Relaxed structures: Sc3GaN4

One point defect at a time was put into Sc3GaN4: N vacancy (next to 1 Ga and 5 Sc); Sc-on-Ga antisite. The perfect cell has 32 atoms. Its lattice was held, and the atoms relaxed.

Sc3GaN4 (Cmmm), relaxed in r2SCAN (VASP):
{"group": "Cmmm", "cell": {"a": 6.233, "b": 8.995, "c": 3.142}, "sites": [["Ga", "2c", 0, 0.5, 0.5], ["N", "4g", 0.2404, 0.5, 0], ["N", "4j", 0, 0.2468, 0.5], ["Sc", "2d", 0, 0, 0.5], ["Sc", "4e", 0.25, 0.25, 0]]}

A neutral N vacancy (next to 1 Ga and 5 Sc) in Sc3GaN4 (Cmmm), 32-atom cell, relaxed in r2SCAN (VASP):
{"group": "Fmm2", "cell": {"a": 6.285, "b": 12.467, "c": 17.989}, "sites": [["Ga", "4a", 0, 0, 0.001], ["Ga", "4a", 0, 0, 0.5001], ["Ga", "8c", 0, 0.2487, 0.7488], ["N", "4a", 0, 0, 0.1246], ["N", "4a", 0, 0, 0.3739], ["N", "4a", 0, 0, 0.6264], ["N", "8c", 0, 0.2492, 0.8768], ["N", "8c", 0, 0.2498, 0.1245], ["N", "16e", 0.2477, 0.1291, 0.7509], ["N", "16e", 0.248, 0.1205, 0.4996], ["Sc", "4a", 0, 0, 0.2504], ["Sc", "4a", 0, 0, 0.7444], ["Sc", "8c", 0, 0.2486, 0.0009], ["Sc", "16e", 0.2434, 0.1277, 0.3759], ["Sc", "16e", 0.249, 0.1253, 0.1246]]}

A neutral N vacancy (next to 1 Ga and 5 Sc) in Sc3GaN4 (Cmmm), 32-atom cell, relaxed in PBEsol (VASP):
{"group": "Fmm2", "cell": {"a": 6.247, "b": 12.373, "c": 17.902}, "sites": [["Ga", "4a", 0, 0, 0.5005], ["Ga", "4a", 0, 0, 0.9998], ["Ga", "8c", 0, 0.2487, 0.7516], ["N", "4a", 0, 0, 0.1265], ["N", "4a", 0, 0, 0.3747], ["N", "4a", 0, 0, 0.8731], ["N", "8c", 0, 0.2494, 0.6226], ["N", "8c", 0, 0.2497, 0.3758], ["N", "16e", 0.2475, 0.1287, 0.749], ["N", "16e", 0.2478, 0.1209, 0.0003], ["Sc", "4a", 0, 0, 0.2497], ["Sc", "4a", 0, 0, 0.7556], ["Sc", "8c", 0, 0.2485, 0.499], ["Sc", "16e", 0.2432, 0.1278, 0.124], ["Sc", "16e", 0.2488, 0.1251, 0.3755]]}

A neutral Sc-on-Ga antisite in Sc3GaN4 (Cmmm), 32-atom cell, relaxed in r2SCAN (VASP):
{"group": "Fmmm", "cell": {"a": 6.285, "b": 12.467, "c": 17.989}, "sites": [["Ga", "4b", 0, 0, 0.5], ["Ga", "8c", 0, 0.25, 0.25], ["N", "8i", 0, 0, 0.1258], ["N", "8i", 0, 0, 0.3734], ["N", "16k", 0.25, 0.1292, 0.25], ["N", "16m", 0, 0.25, 0.3754], ["N", "16o", 0.2466, 0.1235, 0.5], ["Sc", "4a", 0, 0, 0], ["Sc", "8h", 0, 0.2491, 0.5], ["Sc", "8i", 0, 0, 0.2501], ["Sc", "32p", 0.2489, 0.1257, 0.3744]]}

A neutral Sc-on-Ga antisite in Sc3GaN4 (Cmmm), 32-atom cell, relaxed in PBEsol (VASP):
{"group": "Fmmm", "cell": {"a": 6.247, "b": 12.373, "c": 17.902}, "sites": [["Ga", "4a", 0, 0, 0], ["Ga", "8c", 0, 0.25, 0.25], ["N", "8i", 0, 0, 0.127], ["N", "8i", 0, 0, 0.3744], ["N", "16k", 0.25, 0.1288, 0.25], ["N", "16m", 0, 0.2499, 0.1241], ["N", "16o", 0.2473, 0.1237, 0], ["Sc", "4b", 0, 0, 0.5], ["Sc", "8h", 0, 0.2495, 0], ["Sc", "8i", 0, 0, 0.2499], ["Sc", "32p", 0.2489, 0.1257, 0.1254]]}
